Computed properties of Li2LaYCu4P4 (P-3m1)

Li2LaYCu4P4 was derived from LiYCu2P2 (P-3m1) by making a 1 + 1 superlattice of Y and La (0001) planes.

We optimised the atoms and lattice with plane-wave r2SCAN in VASP, keeping the symmetry. For comparison we relaxed it with PBEsol (Quantum ESPRESSO), the machine-learned potential PET-MAD-S 1.6 and AM05 (VASP).

Computing times, on virtual CPUs of a shared Intel Xeon server
Method | k-points | One run
r2SCAN (VASP) | 9×9×3 | not given
r2SCAN (GPAW) | 9×9×3 | 4 min on 8 CPUs
PBEsol (Quantum ESPRESSO) | 9×9×3 | not given
AM05 (VASP) | 9×9×3 | not given
SCAN (GPAW) | 9×9×3 | 3.9 min on 8 CPUs
mBEEF (VASP) | 9×9×3 | not given
HSEsol (VASP) | 10×10×4 | not given
HSE06 (VASP) | 10×10×4 | not given
PET-MAD-S 1.6 | n/a | under 1 s on 1 CPU
One run is the wall time to compute the 12-atom cell from scratch, at fixed geometry with those k-points, plus any analysis of its bands, orbitals and charges, which differs between methods. HSEsol (VASP) takes its exact exchange from every second k-point along each axis. HSE06 (VASP) takes its exact exchange from every second k-point along each axis.

The formation energy's elemental references include orthorhombic P. The density of states is a broadened average over interpolated bands, and can be 20% or more from the value at the Fermi level itself.

data_Li2LaYCu4P4
_symmetry_space_group_name_H-M 'P-3m1'
_symmetry_Int_Tables_number 164
_cell_length_a 4.002
_cell_length_b 4.002
_cell_length_c 13.448
_cell_angle_alpha 90
_cell_angle_beta 90
_cell_angle_gamma 120
loop_
_atom_site_label
_atom_site_fract_x
_atom_site_fract_y
_atom_site_fract_z
Li1 0 0 0.2544
P1 0.3333 0.6667 0.1419
P2 0.6667 0.3333 0.3716
Cu1 0.6667 0.3333 0.1774
Cu2 0.3333 0.6667 0.338
La1 0 0 0
Y1 0 0 0.5

Method | Formation energy (eV/atom) | Volume per atom (Å³) | Bulk modulus (GPa) | Density of states within 0.4 eV of E_F (states/eV per atom)
r2SCAN | −0.924 | 15.54 | n/a | 0.07
PBEsol | −0.858 | 15.01 | n/a | 0.10
PET-MAD-S 1.6 | −0.909 | 15.56 | 90 | n/a
AM05 | −0.837 | 15.04 | n/a | 0.10

It has no band gap in r2SCAN. It has none in HSEsol or HSE06 either.

At 0 K, PET-MAD-S 1.6 finds no imaginary vibration in a supercell of 48 atoms.